Relaxed structures: CoNi2Zn

In CoNi2Zn, every Zn atom was replaced by Li or Cd. Each began in the structure of CoNi2Zn, and the atoms and the lattice relaxed within its symmetry.

CoNi2Zn (P4/mmm), spin-polarized, relaxed in WC (GPAW):
{"group": "P4/mmm", "cell": {"a": 2.526, "c": 6.92}, "sites": [["Co", "1a", 0, 0, 0], ["Ni", "2h", 0.5, 0.5, 0.2408], ["Zn", "1b", 0, 0, 0.5]]}

CoNi2Zn (P4/mmm), spin-polarized, relaxed in MS1 (VASP):
{"group": "P4/mmm", "cell": {"a": 2.521, "c": 6.962}, "sites": [["Co", "1a", 0, 0, 0], ["Ni", "2h", 0.5, 0.5, 0.2433], ["Zn", "1b", 0, 0, 0.5]]}

CoNi2Zn (P4/mmm), spin-polarized, relaxed in MS2 (VASP):
{"group": "P4/mmm", "cell": {"a": 2.509, "c": 6.965}, "sites": [["Co", "1a", 0, 0, 0], ["Ni", "2h", 0.5, 0.5, 0.2425], ["Zn", "1b", 0, 0, 0.5]]}

CoNi2Li (P4/mmm), spin-polarized, relaxed in WC (GPAW):
{"group": "P4/mmm", "cell": {"a": 2.466, "c": 7.273}, "sites": [["Co", "1a", 0, 0, 0], ["Li", "1b", 0, 0, 0.5], ["Ni", "2h", 0.5, 0.5, 0.231]]}

CoNi2Li (P4/mmm), spin-polarized, relaxed in MS1 (VASP):
{"group": "P4/mmm", "cell": {"a": 2.501, "c": 7.102}, "sites": [["Co", "1a", 0, 0, 0], ["Li", "1b", 0, 0, 0.5], ["Ni", "2h", 0.5, 0.5, 0.2361]]}

CoNi2Li (P4/mmm), spin-polarized, relaxed in MS2 (VASP):
{"group": "P4/mmm", "cell": {"a": 2.497, "c": 6.983}, "sites": [["Co", "1a", 0, 0, 0], ["Li", "1b", 0, 0, 0.5], ["Ni", "2h", 0.5, 0.5, 0.24]]}

CoNi2Li (P4/mmm), held on the lattice of CoNi2Zn, spin-polarized, relaxed in PBEsol (VASP):
{"group": "P4/mmm", "cell": {"a": 2.52, "c": 6.896}, "sites": [["Co", "1a", 0, 0, 0], ["Li", "1b", 0, 0, 0.5], ["Ni", "2h", 0.5, 0.5, 0.233]]}
